Hexagonal BaNi4O7 from first principles

This crystal was modelled from BaFe4O7 (P63/m) by replacing Fe by Ni.

How was it computed?
r2SCAN: meta-GGA DFT (our DFT code), gave the structure
HSE06: hybrid DFT (our DFT code), at the r2SCAN geometry

Computing times, on virtual CPUs of a shared AMD EPYC server
Method | k-points | One run
r2SCAN (our DFT code) | 8×8×3 | 2.2 min on 2 CPUs
r2SCAN (VASP) | 8×8×3 | not given
TM (VASP) | 8×8×3 | not given
r2SCAN+rVV10 (our DFT code) | 8×8×3 | 74 s on 2 CPUs
HSE06 (our DFT code) | 8×8×3 | 2.2 min on 16 CPUs
HSE06 (VASP) | 4×4×1 | not given
One run is the wall time to compute the 24-atom cell from scratch, at fixed geometry with those k-points, plus any analysis of its bands, orbitals and charges, which differs between methods.

r2SCAN tends to overstate a metal's moments. HSE06 tends to make a metal's bands too wide and its moments too large, so a GGA is often nearer to measurement. The density of states is a broadened average over interpolated bands, and can be 20% or more from the value at the Fermi level itself. Bulk BaNi4O7 was computed with parallel spins. At its relaxed geometry under PBEsol, the lower of two antiparallel starts ends about 20 meV per magnetic atom higher, and no other order was tried. That test may not hold for r2SCAN, which finds much larger moments.

What does the calculation predict?
Property | Method and value
Formation energy (eV/atom) | r2SCAN gives −1.389
Spin moment per atom (μB) | r2SCAN gives 0.33, HSE06 gives 0.33
Volume per atom (Å³) | r2SCAN gives 12.08
Density of states within 0.4 eV of E_F (states/eV per atom) | r2SCAN gives 0.31, HSE06 gives 0.18

It has no band gap in r2SCAN, and the states at the Fermi level are mainly Ni d and O p. It has none in HSE06 either. PBEsol in our DFT code disagrees on the density of states within 0.4 eV of E_F, giving 0.49 states/eV per atom. Local-orbital vdW-DF in the program SIESTA disagrees on the density of states within 0.4 eV of E_F, giving 0.45 states/eV per atom. The hybrid HSE12s in our DFT code has no result, as its electronic state failed the program's own checks. PBEsol+DMFT in the program w2dynamics has no result, as it moved more charge than its fixed density allows.

What is known of its stability?
At 0 K, PBEsol in our DFT code finds no imaginary vibration at the zone centre.

Where are the atoms?
data_BaNi4O7
_symmetry_space_group_name_H-M 'P63/m'
_symmetry_Int_Tables_number 176
_cell_length_a 4.924
_cell_length_b 4.924
_cell_length_c 13.809
_cell_angle_alpha 90
_cell_angle_beta 90
_cell_angle_gamma 120
loop_
_atom_site_label
_atom_site_fract_x
_atom_site_fract_y
_atom_site_fract_z
O1 0 0 0.25
O2 0.0048 0.3657 0.0763
Ni1 0 0 0.1141
Ni2 0.6667 0.3333 0.002
Ba1 0.3333 0.6667 0.25